Relaxed structures: Pd5NiGe3

Biaxial strain was applied to Pd5NiGe3 in the (001) plane. Positive strain is tensile. Indices refer to the conventional cell of the ordered crystal (Amm2). On the hexagonal axes of the simpler crystal in which Ni and Pd aren't told apart, (001) is of the type {11-20}. The atoms and the rest of the lattice relaxed, so that the only stress is the imposed one.

Pd5NiGe3 (Amm2), relaxed in r2SCAN (VASP):
{"group": "Amm2", "cell": {"a": 3.529, "b": 11.442, "c": 6.487}, "sites": [["Ge", "2b", 0.5, 0, 0.9878], ["Ge", "4d", 0, 0.1619, 0.5084], ["Ni", "2a", 0, 0, 0.7399], ["Pd", "2b", 0.5, 0, 0.4065], ["Pd", "4d", 0, 0.1322, 0.1327], ["Pd", "4e", 0.5, 0.1912, 0.7919]]}

Pd5NiGe3 (Amm2), relaxed in TPSS (VASP):
{"group": "Amm2", "cell": {"a": 3.395, "b": 11.59, "c": 6.623}, "sites": [["Ge", "2b", 0.5, 0, 0.9857], ["Ge", "4d", 0, 0.1631, 0.5066], ["Ni", "2a", 0, 0, 0.733], ["Pd", "2b", 0.5, 0, 0.4034], ["Pd", "4d", 0, 0.1332, 0.135], ["Pd", "4e", 0.5, 0.1913, 0.7974]]}

Pd5NiGe3 (Amm2), -0.8% biaxial strain in the (001) plane, relaxed in r2SCAN (VASP):
{"group": "Amm2", "cell": {"a": 3.5, "b": 11.351, "c": 6.555}, "sites": [["Ge", "2b", 0.5, 0, 0.0131], ["Ge", "4d", 0, 0.162, 0.4925], ["Ni", "2a", 0, 0, 0.2611], ["Pd", "2b", 0.5, 0, 0.5936], ["Pd", "4d", 0, 0.1321, 0.8663], ["Pd", "4e", 0.5, 0.1911, 0.2073]]}

Pd5NiGe3 (Amm2), -0.8% biaxial strain in the (001) plane, relaxed in PBEsol (GPAW):
{"group": "Amm2", "cell": {"a": 3.418, "b": 11.347, "c": 6.584}, "sites": [["Ge", "2b", 0.5, 0, 0.0133], ["Ge", "4d", 0, 0.1629, 0.4938], ["Ni", "2a", 0, 0, 0.2651], ["Pd", "2b", 0.5, 0, 0.5958], ["Pd", "4d", 0, 0.1329, 0.865], ["Pd", "4e", 0.5, 0.1912, 0.2041]]}

Pd5NiGe3 (Amm2), -0.8% biaxial strain in the (001) plane, relaxed in TPSS (VASP):
{"group": "Amm2", "cell": {"a": 3.368, "b": 11.497, "c": 6.691}, "sites": [["Ge", "2b", 0.5, 0, 0.0155], ["Ge", "4d", 0, 0.1634, 0.4941], ["Ni", "2a", 0, 0, 0.2685], ["Pd", "2b", 0.5, 0, 0.5967], ["Pd", "4d", 0, 0.1331, 0.8638], ["Pd", "4e", 0.5, 0.1911, 0.2017]]}

Pd5NiGe3 (Amm2), -1.6% biaxial strain in the (001) plane, relaxed in r2SCAN (VASP):
{"group": "Amm2", "cell": {"a": 3.472, "b": 11.259, "c": 6.623}, "sites": [["Ge", "2b", 0.5, 0, 0.0143], ["Ge", "4d", 0, 0.1622, 0.4933], ["Ni", "2a", 0, 0, 0.2625], ["Pd", "2b", 0.5, 0, 0.5938], ["Pd", "4d", 0, 0.132, 0.8654], ["Pd", "4e", 0.5, 0.1913, 0.206]]}

Pd5NiGe3 (Amm2), -1.6% biaxial strain in the (001) plane, relaxed in PBEsol (GPAW):
{"group": "Amm2", "cell": {"a": 3.39, "b": 11.255, "c": 6.656}, "sites": [["Ge", "2b", 0.5, 0, 0.0147], ["Ge", "4d", 0, 0.1631, 0.4945], ["Ni", "2a", 0, 0, 0.267], ["Pd", "2b", 0.5, 0, 0.596], ["Pd", "4d", 0, 0.1328, 0.8639], ["Pd", "4e", 0.5, 0.1913, 0.2028]]}

Pd5NiGe3 (Amm2), -1.6% biaxial strain in the (001) plane, relaxed in TPSS (VASP):
{"group": "Amm2", "cell": {"a": 3.341, "b": 11.404, "c": 6.764}, "sites": [["Ge", "2b", 0.5, 0, 0.0171], ["Ge", "4d", 0, 0.1637, 0.4946], ["Ni", "2a", 0, 0, 0.2704], ["Pd", "2b", 0.5, 0, 0.5967], ["Pd", "4d", 0, 0.133, 0.8627], ["Pd", "4e", 0.5, 0.1911, 0.2006]]}

Pd5NiGe3 (Amm2), -2.4% biaxial strain in the (001) plane, relaxed in r2SCAN (VASP):
{"group": "Amm2", "cell": {"a": 3.444, "b": 11.167, "c": 6.697}, "sites": [["Ge", "2b", 0.5, 0, 0.0158], ["Ge", "4d", 0, 0.1625, 0.4941], ["Ni", "2a", 0, 0, 0.2644], ["Pd", "2b", 0.5, 0, 0.5941], ["Pd", "4d", 0, 0.1319, 0.8645], ["Pd", "4e", 0.5, 0.1917, 0.2043]]}

Pd5NiGe3 (Amm2), -2.4% biaxial strain in the (001) plane, relaxed in PBEsol (GPAW):
{"group": "Amm2", "cell": {"a": 3.363, "b": 11.164, "c": 6.731}, "sites": [["Ge", "2b", 0.5, 0, 0.0165], ["Ge", "4d", 0, 0.1635, 0.4951], ["Ni", "2a", 0, 0, 0.2691], ["Pd", "2b", 0.5, 0, 0.5962], ["Pd", "4d", 0, 0.1326, 0.8629], ["Pd", "4e", 0.5, 0.1915, 0.2012]]}

Pd5NiGe3 (Amm2), -2.4% biaxial strain in the (001) plane, relaxed in TPSS (VASP):
{"group": "Amm2", "cell": {"a": 3.314, "b": 11.311, "c": 6.841}, "sites": [["Ge", "2b", 0.5, 0, 0.0189], ["Ge", "4d", 0, 0.1641, 0.495], ["Ni", "2a", 0, 0, 0.2725], ["Pd", "2b", 0.5, 0, 0.5968], ["Pd", "4d", 0, 0.1327, 0.8617], ["Pd", "4e", 0.5, 0.1913, 0.1992]]}

Pd5NiGe3 (Amm2), -2.4% biaxial strain in the (001) plane, other dimensions held, relaxed in r2SCAN (VASP):
{"group": "Amm2", "cell": {"a": 3.444, "b": 11.167, "c": 6.487}, "sites": [["Ge", "2b", 0.5, 0, 0.015], ["Ge", "4d", 0, 0.1623, 0.493], ["Ni", "2a", 0, 0, 0.2621], ["Pd", "2b", 0.5, 0, 0.5934], ["Pd", "4d", 0, 0.1315, 0.8668], ["Pd", "4e", 0.5, 0.1931, 0.205]]}

Pd5NiGe3 (Amm2), -2.4% biaxial strain in the (001) plane, other dimensions held, relaxed in PBEsol (GPAW):
{"group": "Amm2", "cell": {"a": 3.363, "b": 11.164, "c": 6.515}, "sites": [["Ge", "2b", 0.5, 0, 0.0148], ["Ge", "4d", 0, 0.1631, 0.4941], ["Ni", "2a", 0, 0, 0.2659], ["Pd", "2b", 0.5, 0, 0.5956], ["Pd", "4d", 0, 0.1324, 0.8651], ["Pd", "4e", 0.5, 0.1926, 0.2026]]}

Pd5NiGe3 (Amm2), -2.4% biaxial strain in the (001) plane, other dimensions held, relaxed in TPSS (VASP):
{"group": "Amm2", "cell": {"a": 3.314, "b": 11.311, "c": 6.623}, "sites": [["Ge", "2b", 0.5, 0, 0.0169], ["Ge", "4d", 0, 0.1636, 0.4942], ["Ni", "2a", 0, 0, 0.2693], ["Pd", "2b", 0.5, 0, 0.5967], ["Pd", "4d", 0, 0.1327, 0.8638], ["Pd", "4e", 0.5, 0.1922, 0.2005]]}
